Relaxed structures: HfCoNiSi3

Biaxial strain was applied to HfCoNiSi3 in the (0001) plane. Positive strain is tensile. Indices refer to the conventional cell of the ordered crystal (R3m). The atoms and the rest of the lattice relaxed, so that the only stress is the imposed one.

HfCoNiSi3 (R3m), relaxed in PBEsol (GPAW):
{"group": "R3m", "cell": {"a": 3.865, "c": 20.022}, "sites": [["Co", "3a", 0, 0, 0.004], ["Hf", "3a", 0, 0, 0.8771], ["Ni", "3a", 0, 0, 0.4899], ["Si", "3a", 0, 0, 0.1207], ["Si", "3a", 0, 0, 0.3751], ["Si", "3a", 0, 0, 0.6332]]}

HfCoNiSi3 (R3m), +0.5% biaxial strain in the (0001) plane, relaxed in r2SCAN (VASP):
{"group": "R3m", "cell": {"a": 3.881, "c": 19.951}, "sites": [["Co", "3a", 0, 0, 0.996], ["Hf", "3a", 0, 0, 0.1232], ["Ni", "3a", 0, 0, 0.5105], ["Si", "3a", 0, 0, 0.3661], ["Si", "3a", 0, 0, 0.6252], ["Si", "3a", 0, 0, 0.8791]]}

HfCoNiSi3 (R3m), +0.5% biaxial strain in the (0001) plane, relaxed in PBEsol (GPAW):
{"group": "R3m", "cell": {"a": 3.885, "c": 19.932}, "sites": [["Co", "3a", 0, 0, 0.004], ["Hf", "3a", 0, 0, 0.877], ["Ni", "3a", 0, 0, 0.4901], ["Si", "3a", 0, 0, 0.1212], ["Si", "3a", 0, 0, 0.3747], ["Si", "3a", 0, 0, 0.6331]]}

HfCoNiSi3 (R3m), +1% biaxial strain in the (0001) plane, relaxed in r2SCAN (VASP):
{"group": "R3m", "cell": {"a": 3.9, "c": 19.865}, "sites": [["Co", "3a", 0, 0, 0.996], ["Hf", "3a", 0, 0, 0.1233], ["Ni", "3a", 0, 0, 0.5103], ["Si", "3a", 0, 0, 0.3662], ["Si", "3a", 0, 0, 0.6256], ["Si", "3a", 0, 0, 0.8786]]}

HfCoNiSi3 (R3m), +1% biaxial strain in the (0001) plane, relaxed in PBEsol (GPAW):
{"group": "R3m", "cell": {"a": 3.904, "c": 19.842}, "sites": [["Co", "3a", 0, 0, 0.004], ["Hf", "3a", 0, 0, 0.8768], ["Ni", "3a", 0, 0, 0.4903], ["Si", "3a", 0, 0, 0.1217], ["Si", "3a", 0, 0, 0.3743], ["Si", "3a", 0, 0, 0.6329]]}

HfCoNiSi3 (R3m), +1.5% biaxial strain in the (0001) plane, relaxed in r2SCAN (VASP):
{"group": "R3m", "cell": {"a": 3.92, "c": 19.776}, "sites": [["Co", "3a", 0, 0, 0.004], ["Hf", "3a", 0, 0, 0.8765], ["Ni", "3a", 0, 0, 0.4899], ["Si", "3a", 0, 0, 0.1219], ["Si", "3a", 0, 0, 0.3739], ["Si", "3a", 0, 0, 0.6337]]}

HfCoNiSi3 (R3m), +1.5% biaxial strain in the (0001) plane, relaxed in PBEsol (GPAW):
{"group": "R3m", "cell": {"a": 3.923, "c": 19.751}, "sites": [["Co", "3a", 0, 0, 0.004], ["Hf", "3a", 0, 0, 0.8766], ["Ni", "3a", 0, 0, 0.4905], ["Si", "3a", 0, 0, 0.1222], ["Si", "3a", 0, 0, 0.3739], ["Si", "3a", 0, 0, 0.6328]]}

HfCoNiSi3 (R3m), +1.5% biaxial strain in the (0001) plane, other dimensions held, relaxed in r2SCAN (VASP):
{"group": "R3m", "cell": {"a": 3.92, "c": 20.038}, "sites": [["Co", "3a", 0, 0, 0.0041], ["Hf", "3a", 0, 0, 0.8766], ["Ni", "3a", 0, 0, 0.4895], ["Si", "3a", 0, 0, 0.1214], ["Si", "3a", 0, 0, 0.3745], ["Si", "3a", 0, 0, 0.6339]]}

HfCoNiSi3 (R3m), +1.5% biaxial strain in the (0001) plane, other dimensions held, relaxed in PBEsol (GPAW):
{"group": "R3m", "cell": {"a": 3.923, "c": 20.025}, "sites": [["Co", "3a", 0, 0, 0.004], ["Hf", "3a", 0, 0, 0.8768], ["Ni", "3a", 0, 0, 0.49], ["Si", "3a", 0, 0, 0.1217], ["Si", "3a", 0, 0, 0.3745], ["Si", "3a", 0, 0, 0.6331]]}
